Relaxed structures: AgCu3O2

In AgCu3O2, every Cu atom was replaced by Na or Au. Each began in the structure of AgCu3O2, and the atoms and the lattice relaxed within its symmetry.

AgCu3O2 (R-3m), relaxed in PBE+U+D3(BJ) (our DFT code):
{"group": "R-3m", "cell": {"a": 5.742, "c": 8.946}, "sites": [["Ag", "3b", 0, 0, 0.5], ["Cu", "9d", 0, 0.5, 0.5], ["O", "6c", 0, 0, 0.265]]}

AgCu3O2 (R-3m), relaxed in r2SCAN+rVV10 (our DFT code):
{"group": "R-3m", "cell": {"a": 5.63, "c": 9.094}, "sites": [["Ag", "3b", 0, 0, 0.5], ["Cu", "9d", 0, 0.5, 0.5], ["O", "6c", 0, 0, 0.2563]]}

AgCu3O2 (R-3m), relaxed in AM05 (SIESTA):
{"group": "R-3m", "cell": {"a": 5.558, "c": 9.253}, "sites": [["Ag", "3b", 0, 0, 0.5], ["Cu", "9d", 0, 0.5, 0.5], ["O", "6c", 0, 0, 0.263]]}

AgNa3O2 (R-3m), unstable to distortion according to a learned potential, relaxed in PBE+U+D3(BJ) (our DFT code):
{"group": "R-3m", "cell": {"a": 7.182, "c": 7.805}, "sites": [["Ag", "3b", 0, 0, 0.5], ["Na", "9d", 0, 0.5, 0.5], ["O", "6c", 0, 0, 0.2409]]}

AgNa3O2 (R-3m), unstable to distortion according to a learned potential, relaxed in AM05 (SIESTA):
{"group": "R-3m", "cell": {"a": 7.228, "c": 7.884}, "sites": [["Ag", "3b", 0, 0, 0.5], ["Na", "9d", 0, 0.5, 0.5], ["O", "6c", 0, 0, 0.2431]]}

AgAu3O2 (R-3m), relaxed in PBE+U+D3(BJ) (our DFT code):
{"group": "R-3m", "cell": {"a": 6.108, "c": 9.873}, "sites": [["Ag", "3b", 0, 0, 0.5], ["Au", "9d", 0, 0.5, 0.5], ["O", "6c", 0, 0, 0.2701]]}

AgAu3O2 (R-3m), relaxed in r2SCAN+rVV10 (our DFT code):
{"group": "R-3m", "cell": {"a": 6.156, "c": 9.567}, "sites": [["Ag", "3b", 0, 0, 0.5], ["Au", "9d", 0, 0.5, 0.5], ["O", "6c", 0, 0, 0.2675]]}

AgAu3O2 (R-3m), relaxed in AM05 (SIESTA):
{"group": "R-3m", "cell": {"a": 5.967, "c": 10.116}, "sites": [["Ag", "3b", 0, 0, 0.5], ["Au", "9d", 0, 0.5, 0.5], ["O", "6c", 0, 0, 0.2765]]}
